Relaxed structures: TaNbSi2P2

One point defect at a time was put into TaNbSi2P2: Si vacancy; P vacancy (next to 1 Nb, 4 P and 4 Ta); Ta vacancy. The perfect cell has 24 atoms. Its lattice was held, and the atoms relaxed.

A neutral Si vacancy in TaNbSi2P2 (P4mm), 24-atom cell, relaxed in r2SCAN:
{"group": "Imm2", "cell": {"a": 6.853, "b": 6.853, "c": 15.471}, "sites": [["Nb", "4c", 0.2439, 0, 0.7352], ["Nb", "4c", 0.2498, 0.5, 0.7348], ["P", "4c", 0.2455, 0.5, 0.56], ["P", "4c", 0.2495, 0, 0.5648], ["P", "4d", 0, 0.2484, 0.6704], ["P", "4d", 0, 0.2545, 0.1742], ["Si", "2a", 0, 0, 0.3668], ["Si", "2a", 0, 0, 0.8688], ["Si", "2b", 0, 0.5, 0.8681], ["Si", "8e", 0.2405, 0.2595, 0.3681], ["Ta", "4d", 0, 0.2431, 0.5007], ["Ta", "4d", 0, 0.2502, 0.0007]]}

A neutral Si vacancy in TaNbSi2P2 (P4mm), 24-atom cell, relaxed in PBEsol:
{"group": "Imm2", "cell": {"a": 6.796, "b": 6.796, "c": 15.406}, "sites": [["Nb", "4c", 0.245, 0, 0.7346], ["Nb", "4c", 0.2498, 0, 0.235], ["P", "4c", 0.2464, 0.5, 0.5616], ["P", "4c", 0.25, 0, 0.5653], ["P", "4d", 0, 0.2488, 0.6703], ["P", "4d", 0, 0.2538, 0.173], ["Si", "2a", 0, 0, 0.3672], ["Si", "2a", 0, 0, 0.8681], ["Si", "2b", 0, 0.5, 0.8678], ["Si", "8e", 0.2375, 0.2626, 0.3679], ["Ta", "4d", 0, 0.2443, 0.5013], ["Ta", "4d", 0, 0.2498, 0.0005]]}

A neutral P vacancy (next to 1 Nb, 4 P and 4 Ta) in TaNbSi2P2 (P4mm), 24-atom cell, relaxed in r2SCAN:
{"group": "I4mm", "cell": {"a": 6.853, "c": 15.471}, "sites": [["Nb", "2a", 0, 0, 0.4806], ["Nb", "2a", 0, 0, 0.9867], ["Nb", "4b", 0, 0.5, 0.4853], ["P", "2a", 0, 0, 0.816], ["P", "4b", 0, 0.5, 0.3135], ["P", "8c", 0.2485, 0.2485, 0.4193], ["Si", "8d", 0, 0.2492, 0.6171], ["Si", "8d", 0, 0.2493, 0.121], ["Ta", "8c", 0.2426, 0.2426, 0.7502]]}

A neutral P vacancy (next to 1 Nb, 4 P and 4 Ta) in TaNbSi2P2 (P4mm), 24-atom cell, relaxed in PBEsol:
{"group": "I4mm", "cell": {"a": 6.796, "c": 15.406}, "sites": [["Nb", "2a", 0, 0, 0.48], ["Nb", "2a", 0, 0, 0.9866], ["Nb", "4b", 0, 0.5, 0.4853], ["P", "2a", 0, 0, 0.8167], ["P", "4b", 0, 0.5, 0.3145], ["P", "8c", 0.2492, 0.2492, 0.4189], ["Si", "8d", 0, 0.2491, 0.6169], ["Si", "8d", 0, 0.2496, 0.1207], ["Ta", "8c", 0.2434, 0.2434, 0.7505]]}

A neutral Ta vacancy in TaNbSi2P2 (P4mm), 24-atom cell, relaxed in r2SCAN:
{"group": "I4mm", "cell": {"a": 6.853, "c": 15.471}, "sites": [["Nb", "8c", 0.2495, 0.2495, 0.7346], ["P", "2a", 0, 0, 0.1806], ["P", "2a", 0, 0, 0.6671], ["P", "4b", 0, 0.5, 0.1722], ["P", "8c", 0.2484, 0.2484, 0.5601], ["Si", "8d", 0, 0.2459, 0.8701], ["Si", "8d", 0, 0.2517, 0.3678], ["Ta", "2a", 0, 0, 0.4998], ["Ta", "4b", 0, 0.5, 0.0015]]}

A neutral Ta vacancy in TaNbSi2P2 (P4mm), 24-atom cell, relaxed in PBEsol:
{"group": "I4mm", "cell": {"a": 6.796, "c": 15.406}, "sites": [["Nb", "8c", 0.2494, 0.2494, 0.7345], ["P", "2a", 0, 0, 0.1773], ["P", "2a", 0, 0, 0.6668], ["P", "4b", 0, 0.5, 0.1715], ["P", "8c", 0.2497, 0.2497, 0.061], ["Si", "8d", 0, 0.246, 0.8704], ["Si", "8d", 0, 0.2515, 0.3677], ["Ta", "2a", 0, 0, 0.5001], ["Ta", "4b", 0, 0.5, 0.0017]]}
